Relaxed structures: Hf4NbC3N2

In Hf4NbC3N2, a fraction x of the Hf atoms was replaced by Zr. Every composition used one cell of 10 atoms with 4 of these sites, and the atoms and the lattice relaxed.

Hf3ZrNbC3N2 (Imm2), relaxed in PBEsol (VASP):
{"group": "Imm2", "cell": {"a": 3.227, "b": 4.527, "c": 16.069}, "sites": [["C", "2b", 0, 0.5, 0.3976], ["C", "2b", 0, 0.5, 0.6015], ["C", "2b", 0, 0.5, 0.8019], ["Hf", "2a", 0, 0, 0.2016], ["Hf", "2a", 0, 0, 0.5985], ["Hf", "2a", 0, 0, 0.8015], ["N", "2b", 0, 0.5, 0.0022], ["N", "2b", 0, 0.5, 0.1984], ["Nb", "2a", 0, 0, 0.3978], ["Zr", "2a", 0, 0, 0.999]]}

Hf2Zr2NbC3N2 (Imm2), relaxed in PBEsol (VASP):
{"group": "Imm2", "cell": {"a": 3.233, "b": 4.541, "c": 16.107}, "sites": [["C", "2b", 0, 0.5, 0.401], ["C", "2b", 0, 0.5, 0.5999], ["C", "2b", 0, 0.5, 0.8022], ["Hf", "2a", 0, 0, 0.2013], ["Hf", "2a", 0, 0, 0.9994], ["N", "2b", 0, 0.5, 0.1986], ["N", "2b", 0, 0.5, 0.9992], ["Nb", "2a", 0, 0, 0.3981], ["Zr", "2a", 0, 0, 0.5987], ["Zr", "2a", 0, 0, 0.8016]]}

HfZr3NbC3N2 (Imm2), relaxed in PBEsol (VASP):
{"group": "Imm2", "cell": {"a": 3.245, "b": 4.553, "c": 16.166}, "sites": [["C", "2b", 0, 0.5, 0.3992], ["C", "2b", 0, 0.5, 0.5998], ["C", "2b", 0, 0.5, 0.8043], ["Hf", "2a", 0, 0, 0.5989], ["N", "2b", 0, 0.5, 0.0022], ["N", "2b", 0, 0.5, 0.1959], ["Nb", "2a", 0, 0, 0.3976], ["Zr", "2a", 0, 0, 0.2014], ["Zr", "2a", 0, 0, 0.8016], ["Zr", "2a", 0, 0, 0.9991]]}

Zr4NbC3N2 (Imm2), relaxed in PBEsol (VASP):
{"group": "Imm2", "cell": {"a": 3.251, "b": 4.567, "c": 16.199}, "sites": [["C", "2b", 0, 0.5, 0.3993], ["C", "2b", 0, 0.5, 0.5998], ["C", "2b", 0, 0.5, 0.8044], ["N", "2b", 0, 0.5, 0.1984], ["N", "2b", 0, 0.5, 0.9994], ["Nb", "2a", 0, 0, 0.398], ["Zr", "2a", 0, 0, 0.2015], ["Zr", "2a", 0, 0, 0.5988], ["Zr", "2a", 0, 0, 0.8013], ["Zr", "2a", 0, 0, 0.9991]]}
